Relaxed structures from a DFT study of C on O's site in HfSiO4 (I41/amd)

They can include metastable forms and reference structures, such as a clean host or a free molecule. Learned potentials proposed many of the starting structures, and made any amorphous part.

A periodic cell (CHf16O63Si16, charge +6), relaxed in r2SCAN:
96
Lattice="6.5812 -6.5812 5.9708 6.5812 6.5812 5.9708 -6.5812 -6.5812 5.9708" pbc="T T T"
O -1.194 -1.6 2.567
O 1.209 -1.629 2.604
Si -0.002 -1.647 3.695
Hf 3.426 1.347 3.905
O 3.319 -2.99 4.117
O 3.325 -0.6 4.18
O 0.019 -2.878 4.77
O -0.024 -0.445 4.79
Hf -0.027 -4.907 5.263
Si 3.288 -1.827 5.251
O 2.413 -5.002 5.526
O -4.555 -5.054 5.667
O -2.101 -4.829 5.738
O 2.118 1.525 5.744
O 4.551 1.581 5.681
O 4.51 -1.831 6.318
O 2.07 -1.698 6.316
O 5.069 -4.861 6.59
Hf 6.542 -1.53 6.648
Hf 0.035 -1.657 6.712
Hf 6.572 4.745 6.723
Si -3.355 -4.96 6.77
Si 3.344 1.595 6.788
Si 3.278 -4.98 6.852
O 0.019 -6.109 7.132
O 0.084 -3.709 7.111
O 6.611 0.412 7.143
O 6.579 2.799 7.138
O 6.771 -3.799 7.524
O 3.18 -6.225 7.831
C 5.703 -4.521 7.751
O 3.356 2.823 7.834
O -3.212 -6.151 7.853
O 3.12 -3.745 7.856
O 3.367 0.388 7.855
Hf -3.288 -8.266 8.179
Hf 3.278 -8.287 8.21
Si -0.007 -4.897 8.214
Si 6.563 1.604 8.238
Hf 3.234 -1.648 8.256
O -1.215 -8.256 8.645
O 7.81 -1.763 8.584
O 5.357 -1.569 8.563
O 1.204 -8.248 8.662
O -1.216 -1.687 8.668
O 1.192 -1.539 8.67
O 5.323 -4.883 8.862
Si 8.05 -3.466 8.984
O 1.166 -4.969 9.332
O -1.238 -4.843 9.271
O 7.782 1.574 9.3
O 7.974 -5.035 9.417
O 5.385 1.608 9.353
Hf 9.796 1.614 9.522
Si -0.012 -8.243 9.732
Hf 3.178 -4.969 9.701
Si 6.492 -1.566 9.675
Hf 3.35 1.62 9.707
Si -0.004 -1.606 9.763
O 9.51 -2.948 10.037
O 9.898 -0.487 10.041
O 3.262 -9.476 10.119
O 3.344 -7.031 10.105
O 3.306 -2.866 10.109
O 3.315 -0.423 10.156
O 6.814 -3.078 10.259
O -0.069 -7.008 10.789
O 0.037 -2.863 10.799
O 6.574 -0.494 10.837
Hf 0.174 -11.499 10.948
O 0.011 -9.449 10.854
O -0.054 -0.406 10.924
Si 3.286 -8.245 11.175
Hf 6.686 -5.056 11.21
Hf 0.033 -4.931 11.186
Si 3.304 -1.659 11.206
Si 9.777 -1.689 11.157
O 4.564 -4.92 11.446
O 2.095 -4.948 11.579
O 11.042 -1.76 12.183
O 4.514 -8.291 12.274
O 2.064 -8.174 12.253
O 4.548 -1.695 12.263
O 8.591 -1.684 12.265
O 2.078 -1.644 12.285
Si 3.375 -4.904 12.567
Hf 6.577 -1.581 12.812
O 6.561 -3.712 12.997
O 6.519 -6.16 13.086
O 3.369 -6.125 13.662
O 3.318 -3.735 13.693
O 2.833 -10.26 13.779
Hf 3.432 -8.098 14.074
Si 6.544 -4.905 14.107
O 7.802 -4.911 15.174
O 5.376 -4.927 15.288

A periodic cell (CHf16O63Si16, charge +4), relaxed in r2SCAN:
96
Lattice="6.5812 -6.5812 5.9708 6.5812 6.5812 5.9708 -6.5812 -6.5812 5.9708" pbc="T T T"
O 1.192 -1.582 2.632
O -1.214 -1.651 2.662
Si 0.007 -1.628 3.757
Hf 3.394 1.545 3.894
O 3.275 -2.88 4.131
O 3.265 -0.462 4.192
O 0.024 -2.839 4.83
O 0.011 -0.378 4.803
Hf 0.033 -4.914 5.23
Si 3.256 -1.698 5.242
O 2.107 -4.898 5.627
O -4.553 -5.109 5.67
O 4.578 -4.974 5.721
O -2.078 -4.891 5.688
O 2.135 1.626 5.711
O 4.558 1.601 5.694
O 2.07 -1.681 6.348
O 4.489 -1.698 6.294
Hf 6.497 -1.551 6.596
Si -3.312 -5.049 6.695
Si 3.293 -4.953 6.73
Hf 0.03 -1.64 6.742
Si 3.35 1.622 6.791
Hf 6.577 4.798 6.751
O 0 -6.129 7.117
O 0.006 -3.694 7.146
O 6.787 -3.712 7.075
O 6.587 2.821 7.142
O 6.637 0.408 7.158
O -3.661 -3.709 7.716
O 3.178 -6.179 7.799
O 3.335 0.403 7.845
O 3.343 2.844 7.847
O -3.255 -6.126 7.882
C 5.993 -5.941 7.913
O 3.344 -3.766 7.854
Hf 3.256 -8.258 8.223
Hf -3.284 -8.246 8.205
Si -0.028 -4.92 8.199
Si 7.897 -3.646 8.224
Hf 3.284 -1.658 8.245
Si 6.604 1.617 8.246
O -1.23 -8.197 8.607
O 1.204 -8.199 8.605
O 5.405 -1.623 8.566
O 7.817 -2.037 8.719
O -1.163 -1.58 8.667
O 1.238 -1.597 8.687
O 5.428 -5.439 8.768
O -1.238 -4.883 9.283
O 1.165 -4.928 9.316
O 5.396 1.632 9.329
O 7.836 1.643 9.291
O 7.862 -4.746 9.38
Si -0.015 -8.183 9.665
Hf 3.133 -4.961 9.695
Hf 3.323 1.627 9.719
Hf 9.881 1.664 9.701
Si 6.485 -1.685 9.752
Si 0.041 -1.583 9.783
O 3.294 -7.018 10.123
O 3.303 -2.885 10.127
O 9.971 -2.882 10.083
O 3.333 -0.446 10.131
O 9.854 -0.44 10.105
O 3.237 -9.459 10.171
O -0.008 -9.392 10.753
O -0.039 -6.971 10.759
O 6.422 -2.927 10.776
O 0.009 -2.845 10.814
O 6.647 -0.449 10.758
O 0 -0.397 10.929
Hf 0.013 -11.435 11.105
Si 3.269 -8.223 11.228
Hf 0.028 -4.911 11.213
Si 3.29 -1.66 11.209
Si 9.886 -1.678 11.192
Hf 6.679 -4.937 11.328
O 4.547 -4.955 11.485
O 2.095 -4.935 11.61
O 8.646 -1.734 12.244
O 2.059 -8.151 12.333
O 4.505 -8.245 12.315
O 2.068 -1.64 12.293
O 4.505 -1.617 12.287
O 11.09 -1.63 12.297
Si 3.366 -4.909 12.634
Hf 6.576 -1.624 12.702
O 6.6 -6.139 13.128
O 6.605 -3.717 13.115
O 3.353 -3.709 13.729
O 3.364 -6.111 13.752
Hf 3.454 -8.076 14.195
Si 6.601 -4.921 14.203
O 5.385 -4.92 15.282
O 7.813 -4.917 15.28

A periodic cell (CHf16O63Si16, charge +5, atomic moments summing to 0.6 μB), relaxed in r2SCAN:
96
Lattice="6.5812 -6.5812 5.9708 6.5812 6.5812 5.9708 -6.5812 -6.5812 5.9708" pbc="T T T"
O -1.198 -1.62 2.575
O 1.207 -1.627 2.61
Si -0.005 -1.652 3.7
Hf 3.428 1.393 3.9
O 3.312 -2.963 4.118
O 3.317 -0.566 4.179
O 0.02 -2.882 4.774
O -0.022 -0.457 4.802
Si 3.279 -1.793 5.248
Hf -0.011 -4.91 5.265
O 2.386 -4.974 5.531
O -4.546 -5.047 5.662
O -2.092 -4.831 5.737
O 2.112 1.546 5.735
O 4.55 1.598 5.683
O 4.497 -1.792 6.32
O 2.062 -1.685 6.314
O 5.021 -4.852 6.493
Hf 0.029 -1.652 6.72
Hf 6.523 -1.555 6.661
Hf 6.569 4.756 6.724
Si -3.349 -4.961 6.763
Si 3.317 -4.951 6.829
Si 3.336 1.606 6.785
O 0.025 -6.112 7.138
O 0.087 -3.709 7.115
O 6.614 0.412 7.137
O 6.584 2.805 7.142
O 6.744 -3.734 7.537
C 5.845 -4.824 7.694
O 3.164 -6.213 7.802
O 3.344 2.834 7.834
O -3.202 -6.146 7.851
O 3.13 -3.728 7.854
O 3.346 0.399 7.854
Hf -3.287 -8.255 8.191
Hf 3.277 -8.266 8.212
Si 0.018 -4.898 8.221
Si 6.559 1.602 8.235
Hf 3.24 -1.649 8.254
O 7.808 -1.754 8.584
O 5.349 -1.514 8.575
O -1.215 -8.256 8.653
O 1.205 -8.25 8.666
O -1.218 -1.69 8.673
O 1.193 -1.548 8.669
O 5.312 -4.997 8.842
Si 7.944 -3.507 8.868
O 1.194 -4.964 9.331
O -1.22 -4.845 9.275
O 7.781 1.572 9.299
O 7.975 -5.045 9.409
O 5.381 1.605 9.352
Hf 9.8 1.626 9.534
Si -0.01 -8.246 9.74
Hf 3.241 -4.962 9.674
Si 6.492 -1.572 9.676
Hf 3.329 1.63 9.71
Si -0.001 -1.616 9.764
O 9.535 -2.936 10.024
O 3.262 -9.471 10.126
O 3.343 -7.03 10.102
O 3.317 -2.858 10.114
O 9.893 -0.476 10.052
O 6.786 -3.096 10.236
O 3.307 -0.417 10.161
O -0.064 -7.011 10.792
O 0.038 -2.866 10.805
O 6.586 -0.508 10.847
O 0.008 -9.452 10.858
O -0.045 -0.418 10.919
Hf 0.141 -11.509 11.018
Si 3.283 -8.238 11.181
Hf 6.673 -5.062 11.191
Hf 0.055 -4.938 11.189
Si 3.304 -1.654 11.21
Si 9.779 -1.696 11.154
O 4.572 -4.918 11.458
O 2.109 -4.943 11.576
O 11.042 -1.75 12.189
O 4.51 -8.289 12.281
O 2.063 -8.172 12.263
O 4.549 -1.686 12.268
O 8.592 -1.696 12.264
O 2.08 -1.636 12.294
Si 3.375 -4.904 12.574
Hf 6.579 -1.584 12.826
O 6.558 -3.712 13.01
O 6.519 -6.157 13.098
O 3.369 -6.123 13.674
O 3.323 -3.73 13.699
O 2.838 -10.266 13.78
Hf 3.422 -8.1 14.088
Si 6.545 -4.905 14.13
O 7.789 -4.91 15.204
O 5.367 -4.928 15.306

A periodic cell (CHf42O167Si42, charge -2), relaxed in r2SCAN:
252
Lattice="-13.1625 0 5.9708 -6.5812 -13.1625 0 3.2906 3.2906 14.927" pbc="T T T"
O -4.497 -8.209 0.338
Si -3.293 -4.937 0.744
C -6.582 -12.768 1.154
O -6.583 -10.168 1.266
O -9.865 -12.726 1.827
O -3.283 -6.153 1.825
O -3.309 -3.727 1.828
Si -6.582 -4.93 2.235
Hf -3.258 -1.643 2.223
Si -6.584 -11.486 2.26
O -5.354 -1.641 2.644
O -7.81 -8.17 2.677
O -5.353 -8.169 2.678
O -1.25 -1.747 2.691
O -11.943 -11.512 3.315
O -7.799 -4.929 3.314
O -5.367 -4.934 3.318
O -7.797 -11.396 3.403
O -5.371 -11.395 3.402
Hf -9.845 -11.512 3.736
Si -6.582 -8.196 3.738
Hf -9.876 -4.935 3.724
Hf -3.29 -4.929 3.728
Si -6.568 -1.642 3.724
O -9.886 -9.435 4.149
O -9.881 -7.003 4.15
O -9.856 -2.865 4.126
O -3.284 -0.425 4.146
O -3.28 -6.999 4.154
O -3.315 -2.869 4.155
O -13.161 -9.442 4.806
O -6.582 -9.392 4.842
O -13.162 -7.01 4.813
O -6.584 -6.981 4.824
O -6.571 -2.857 4.805
O -6.569 -0.427 4.805
O -0.002 -0.425 4.792
Hf -13.164 -11.516 5.216
Hf -6.585 -11.491 5.213
Si -9.878 -8.221 5.226
Hf -13.164 -4.923 5.239
Hf -6.58 -4.926 5.225
Si -9.858 -1.653 5.214
Si -3.294 -1.643 5.219
O -11.095 -11.515 5.641
O -17.613 -11.45 5.583
O -11.08 -4.942 5.63
O -8.651 -4.931 5.638
O -4.508 -4.937 5.642
O -2.075 -4.932 5.643
O -15.21 -11.526 5.656
O -8.663 -11.518 5.664
O -15.233 -8.228 6.3
O -11.091 -8.227 6.309
O -8.663 -8.217 6.307
O -4.503 -8.217 6.31
O -11.054 -1.695 6.296
O -8.634 -1.642 6.285
O -4.507 -1.64 6.306
O -2.08 -1.645 6.304
Si -16.454 -11.511 6.713
Si -9.885 -11.518 6.724
Hf -13.167 -8.229 6.715
Hf -6.582 -8.218 6.715
Si -9.87 -4.936 6.715
Si -3.291 -4.936 6.72
Hf -13.162 -1.567 6.68
Hf -6.583 -1.639 6.716
O -13.159 -10.3 7.133
O -6.591 -10.293 7.132
O -13.164 -6.187 7.149
O -6.581 -6.145 7.137
O -13.164 -3.767 7.105
O -6.577 -3.714 7.132
O -6.574 0.427 7.134
O -0.007 0.425 7.124
O -16.454 -10.296 7.8
O -9.885 -10.301 7.804
O -9.875 -6.154 7.794
O -3.29 -6.153 7.799
O -9.854 -3.728 7.802
O -3.294 -3.72 7.799
O -9.878 0.437 7.798
O -3.308 0.428 7.804
Si -13.169 -11.517 8.21
Hf -16.463 -8.227 8.213
Hf -9.875 -8.226 8.211
Hf -3.291 -8.23 8.221
Si -13.164 -4.945 8.204
Si -6.58 -4.93 8.213
Hf -9.904 -1.642 8.194
Hf -3.293 -1.649 8.208
Si -0.008 1.643 8.197
O -14.383 -8.231 8.626
O -11.945 -8.232 8.631
O -7.803 -8.222 8.618
O -5.37 -8.224 8.621
O -7.805 -1.645 8.616
O -5.367 -1.649 8.625
O -1.222 -1.648 8.616
O -11.912 -1.746 8.662
O -14.383 -11.513 9.29
O -11.951 -11.516 9.29
O -14.377 -4.941 9.296
O -11.949 -4.944 9.293
O -7.797 -4.933 9.29
O -5.363 -4.932 9.292
O -1.224 1.638 9.28
O 1.212 1.642 9.268
Hf -16.488 -11.51 9.705
Si -13.167 -8.225 9.703
Si -6.587 -8.228 9.699
Hf -3.29 -4.953 9.713
Hf -9.875 -4.929 9.699
Si -13.163 -1.652 9.682
Si -0.004 -1.65 9.692
Si -6.592 -1.648 9.696
Hf -3.294 1.644 9.703
O -16.443 -9.434 10.124
O -9.87 -9.443 10.118
O -9.869 -7.009 10.114
O -3.29 -7.023 10.109
O -9.85 -2.868 10.124
O -3.291 -2.868 10.116
O -9.879 -0.424 10.115
O -3.293 -0.433 10.114
O -6.604 -9.454 10.762
O -13.165 -9.442 10.782
O -13.166 -7.01 10.784
O -6.596 -7.007 10.771
O -13.163 -2.854 10.802
O -6.586 -2.862 10.779
O -6.587 -0.43 10.775
O -0.005 -0.433 10.768
Hf -13.171 -11.517 11.186
Si -16.45 -8.218 11.201
Si -9.866 -8.225 11.196
Si -3.29 -8.242 11.207
Hf -13.166 -4.924 11.191
Hf -6.58 -4.941 11.197
Si -3.291 -1.65 11.193
Si -9.871 -1.643 11.188
Hf 0.002 1.645 11.181
O -17.668 -11.521 11.631
O -15.233 -11.518 11.609
O -4.505 -4.951 11.611
O -2.079 -4.951 11.61
O -11.091 -4.937 11.608
O -8.658 -4.938 11.605
O -4.511 1.642 11.603
O -2.081 1.642 11.6
O 2.071 1.608 11.559
O -4.546 -8.248 12.217
O -15.233 -8.222 12.28
O -11.09 -8.224 12.267
O -8.655 -8.225 12.278
O -11.084 -1.645 12.273
O -8.655 -1.639 12.272
O -4.511 -1.643 12.266
O -2.074 -1.644 12.268
Hf -13.161 -8.223 12.687
Hf -6.556 -8.223 12.688
Si -3.291 -4.963 12.705
Si -9.874 -4.938 12.684
Hf -13.165 -1.639 12.668
Hf -6.583 -1.645 12.682
Hf 0.003 -1.646 12.679
Si -9.864 1.643 12.69
Si -3.295 1.642 12.683
O -13.153 -10.3 13.094
O -6.583 -10.309 13.086
O -13.163 -6.15 13.1
O -6.604 -6.136 13.086
O -13.165 -3.717 13.105
O -6.583 -3.713 13.099
O -6.576 0.428 13.092
O -0.016 0.425 13.08
O -3.292 -3.704 13.743
O -16.444 -10.301 13.763
O -9.881 -10.302 13.758
O -9.877 -6.153 13.765
O -3.291 -6.144 13.805
O -9.872 -3.721 13.76
O -9.86 0.425 13.767
O -3.295 0.424 13.758
Hf -9.866 -8.229 14.178
Si -13.165 -4.934 14.18
Si -6.587 -4.932 14.179
Hf -3.29 -1.653 14.178
Hf -9.875 -1.648 14.177
Si -6.574 1.645 14.171
Si -0.012 1.637 14.168
Hf -3.29 -8.338 14.331
O -5.421 -8.159 14.539
O -14.373 -8.227 14.591
O -11.944 -8.224 14.583
O -7.823 -8.235 14.612
O -11.948 -1.65 14.586
O -7.798 -1.65 14.588
O -5.367 -1.644 14.586
O -1.219 -1.643 14.59
O -7.792 1.643 15.241
O -1.236 1.65 15.239
O -14.381 -4.939 15.26
O -11.947 -4.934 15.257
O -7.807 -4.936 15.254
O -5.379 -4.919 15.264
O -5.359 1.639 15.251
O 1.184 1.596 15.251
Si -13.155 -8.228 15.67
Si -6.579 -8.221 15.669
Hf -9.873 -4.94 15.672
Hf -3.291 -4.944 15.662
Si -6.581 -1.648 15.667
Hf -9.871 1.642 15.657
Hf -3.284 1.648 15.673
O -16.453 -9.45 16.07
O -9.882 -9.442 16.086
O -9.88 -7.009 16.088
O -9.871 -2.871 16.074
O -3.292 -2.846 16.076
O -9.873 -0.445 16.074
O -3.29 -0.42 16.086
O -13.14 -9.453 16.733
O -13.145 -7.006 16.74
O -13.171 -2.867 16.743
O -6.583 -2.861 16.748
O -6.577 -0.429 16.74
O -6.582 -7.005 16.754
Si -9.873 -8.226 17.169
Hf -13.166 -4.941 17.168
Hf -6.573 -4.938 17.168
Si -9.873 -1.658 17.16
Hf -6.578 1.647 17.154
O -8.651 1.608 17.529
O -11.086 -4.928 17.576
O -8.655 -4.932 17.576
O -4.498 1.645 17.575
O -15.197 -8.248 18.188
O -11.089 -8.226 18.248
O -11.098 -1.673 18.226
O -8.649 -1.67 18.229
Si -9.871 1.596 18.608
Hf -13.185 -8.222 18.66
Si -9.87 -4.931 18.658
O -13.141 -6.137 19.057
O -13.169 -3.716 19.068
O -6.578 2.854 19.058
O -9.872 0.364 19.648
O -9.871 2.83 19.629
Si -13.161 -4.933 20.15
O -11.955 -1.656 20.554

A periodic cell (CHf42O167Si42, atomic moments summing to 1.1 μB), relaxed in r2SCAN:
252
Lattice="-13.1625 0 5.9708 -6.5812 -13.1625 0 3.2906 3.2906 14.927" pbc="T T T"
O -4.509 -8.218 0.333
Si -3.29 -4.938 0.744
O -6.583 -10.242 1.153
C -6.583 -12.834 1.302
O -9.844 -12.728 1.834
O -3.29 -6.153 1.825
O -3.291 -3.723 1.825
Si -6.581 -4.919 2.241
Hf -3.279 -1.645 2.234
Si -6.584 -11.374 2.315
O -7.797 -8.208 2.661
O -5.366 -8.208 2.661
O -1.224 -1.698 2.651
O -5.359 -1.638 2.651
O -11.948 -11.513 3.322
O -7.798 -4.926 3.318
O -5.365 -4.926 3.319
O -7.806 -11.37 3.389
O -5.361 -11.371 3.388
Hf -9.874 -11.507 3.747
Si -6.582 -8.202 3.743
Hf -9.871 -4.935 3.728
Hf -3.292 -4.931 3.732
Si -6.576 -1.64 3.729
O -9.887 -9.433 4.149
O -9.874 -7.006 4.147
O -3.29 -7.003 4.147
O -9.86 -2.863 4.133
O -3.296 -2.858 4.145
O -3.28 -0.423 4.146
O -13.167 -9.454 4.81
O -6.582 -9.4 4.846
O -13.164 -7.027 4.808
O -6.583 -6.984 4.818
O -6.579 -2.854 4.81
O -6.58 -0.425 4.811
O -0.001 -0.412 4.784
Hf -13.171 -11.523 5.229
Si -9.877 -8.22 5.229
Hf -13.163 -4.971 5.213
Hf -6.581 -4.922 5.228
Si -9.861 -1.651 5.216
Si -3.289 -1.641 5.223
Hf -6.584 -11.492 5.253
O -17.688 -11.52 5.64
O -15.251 -11.522 5.641
O -11.098 -11.515 5.644
O -11.089 -4.943 5.635
O -8.657 -4.931 5.638
O -4.507 -4.929 5.638
O -2.074 -4.929 5.637
O -8.666 -11.516 5.661
O -15.239 -8.231 6.303
O -11.093 -8.228 6.309
O -8.662 -8.218 6.31
O -4.503 -8.218 6.309
O -11.08 -1.678 6.287
O -8.65 -1.639 6.301
O -4.506 -1.64 6.303
O -2.075 -1.64 6.305
Si -16.47 -11.516 6.722
Si -9.885 -11.516 6.729
Hf -13.167 -8.248 6.719
Hf -6.583 -8.212 6.725
Si -9.873 -4.937 6.717
Si -3.29 -4.93 6.715
Hf -13.161 -1.753 6.651
Hf -6.581 -1.643 6.718
O -13.169 -10.31 7.133
O -6.586 -10.295 7.14
O -13.164 -6.195 7.134
O -6.582 -6.143 7.134
O -13.162 -3.789 7.119
O -6.582 -3.713 7.133
O -6.587 0.427 7.133
O -0.003 0.431 7.132
O -16.46 -10.296 7.797
O -9.884 -10.299 7.807
O -9.875 -6.152 7.798
O -3.289 -6.145 7.795
O -9.871 -3.723 7.799
O -3.291 -3.715 7.796
O -9.9 0.435 7.805
O -3.305 0.431 7.807
Si -13.168 -11.523 8.216
Hf -16.453 -8.225 8.212
Hf -9.874 -8.225 8.215
Hf -3.289 -8.223 8.207
Si -13.163 -4.984 8.216
Si -6.582 -4.929 8.213
Hf -9.88 -1.645 8.206
Hf -3.292 -1.64 8.21
Si -0.003 1.645 8.212
O -14.38 -8.234 8.627
O -11.947 -8.236 8.629
O -7.8 -8.221 8.626
O -5.364 -8.22 8.625
O -11.936 -1.697 8.623
O -7.801 -1.642 8.623
O -5.367 -1.644 8.623
O -1.217 -1.645 8.619
O -14.383 -11.516 9.294
O -11.951 -11.518 9.293
O -14.378 -4.955 9.292
O -11.947 -4.957 9.292
O -7.797 -4.933 9.293
O -5.365 -4.93 9.29
O -1.219 1.644 9.291
O 1.215 1.644 9.286
Hf -16.457 -11.507 9.718
Hf -9.875 -11.514 9.707
Si -13.164 -8.23 9.706
Si -6.581 -8.223 9.702
Hf -9.87 -4.934 9.703
Hf -3.29 -4.93 9.698
Si -13.162 -1.647 9.689
Si -6.584 -1.643 9.702
Si -0.001 -1.647 9.698
O -16.441 -9.433 10.121
O -9.87 -9.441 10.122
O -9.87 -7.008 10.118
O -3.288 -7.005 10.107
O -9.866 -2.861 10.117
O -3.291 -2.857 10.113
O -9.882 -0.424 10.117
O -3.291 -0.425 10.117
O -13.163 -9.444 10.788
O -6.582 -9.44 10.781
O -13.163 -7.013 10.786
O -6.582 -7.01 10.785
O -13.162 -2.854 10.789
O -6.582 -2.859 10.782
O -6.582 -0.428 10.783
O 0 -0.432 10.777
Si -16.45 -8.217 11.199
Si -9.871 -8.223 11.199
Si -3.29 -8.222 11.18
Hf -13.162 -4.931 11.197
Hf -6.58 -4.933 11.197
Si -9.874 -1.642 11.194
Si -3.292 -1.642 11.194
Hf -6.581 1.645 11.197
Hf 0 1.643 11.19
O -17.665 -11.519 11.631
O -15.233 -11.516 11.613
O -11.087 -4.934 11.608
O -8.653 -4.938 11.609
O -4.506 -4.925 11.603
O -2.074 -4.926 11.602
O -4.507 1.649 11.609
O -2.075 1.649 11.607
O 2.074 1.638 11.592
O -15.235 -8.22 12.279
O -11.085 -8.223 12.28
O -8.654 -8.223 12.279
O -4.506 -8.217 12.261
O -11.089 -1.642 12.275
O -8.657 -1.643 12.274
O -4.507 -1.641 12.274
O -2.075 -1.643 12.273
Hf -13.16 -8.224 12.689
Hf -6.584 -8.229 12.688
Si -9.871 -4.936 12.687
Si -3.29 -4.922 12.68
Hf -13.163 -1.641 12.678
Hf -6.583 -1.644 12.686
Hf -0.001 -1.648 12.683
Si -9.864 1.644 12.697
Si -3.29 1.651 12.687
O -13.157 -10.299 13.101
O -6.58 -10.303 13.096
O -6.575 -6.154 13.104
O -13.161 -6.148 13.099
O -13.161 -3.716 13.101
O -6.58 -3.72 13.1
O -6.577 0.43 13.1
O -0.01 0.425 13.089
O -16.444 -10.301 13.773
O -9.87 -10.295 13.767
O -9.87 -6.151 13.768
O -3.29 -6.141 13.753
O -9.872 -3.72 13.765
O -3.289 -3.708 13.763
O -9.861 0.429 13.776
O -3.289 0.435 13.766
Hf -3.29 -8.208 14.132
Hf -9.866 -8.224 14.185
Si -13.161 -4.933 14.179
Si -6.579 -4.934 14.181
Hf -9.872 -1.647 14.179
Hf -3.29 -1.633 14.178
Si -6.576 1.647 14.179
Si -0.007 1.639 14.171
O -14.376 -8.223 14.592
O -11.942 -8.223 14.595
O -7.784 -8.229 14.597
O -5.347 -8.229 14.596
O -11.947 -1.646 14.59
O -7.796 -1.648 14.591
O -5.364 -1.644 14.591
O -1.215 -1.643 14.591
O 1.211 1.612 15.242
O -14.377 -4.933 15.258
O -11.946 -4.935 15.26
O -7.797 -4.934 15.259
O -5.363 -4.926 15.261
O -7.792 1.645 15.256
O -5.361 1.647 15.259
O -1.219 1.653 15.256
Si -13.16 -8.225 15.671
Si -6.566 -8.224 15.677
Hf -9.869 -4.937 15.67
Hf -3.29 -4.903 15.667
Si -6.581 -1.647 15.67
Hf -9.869 1.643 15.669
Hf -3.286 1.654 15.673
O -16.451 -9.441 16.081
O -9.869 -9.437 16.087
O -9.87 -7.009 16.087
O -9.872 -2.866 16.081
O -3.29 -2.841 16.085
O -9.872 -0.435 16.085
O -3.288 -0.416 16.085
O -13.165 -2.863 16.749
O -6.581 -0.43 16.747
O -13.16 -9.441 16.751
O -13.161 -7.011 16.753
O -6.577 -7.004 16.752
O -6.579 -2.862 16.752
Si -9.87 -8.223 17.169
Hf -13.164 -4.936 17.165
Hf -6.581 -4.935 17.167
Si -9.872 -1.653 17.163
Hf -6.577 1.643 17.16
O -11.089 -4.944 17.576
O -8.657 -4.94 17.577
O -8.652 1.638 17.562
O -4.502 1.651 17.576
O -15.236 -8.218 18.232
O -11.089 -8.227 18.246
O -11.09 -1.665 18.24
O -8.654 -1.663 18.241
Si -9.87 1.64 18.635
Hf -13.159 -8.23 18.657
Si -9.873 -4.95 18.655
O -13.169 -6.157 19.074
O -13.163 -3.723 19.069
O -6.58 2.86 19.067
O -9.871 0.403 19.695
O -9.871 2.863 19.7
Si -13.165 -4.937 20.152
O -11.946 -1.654 20.56
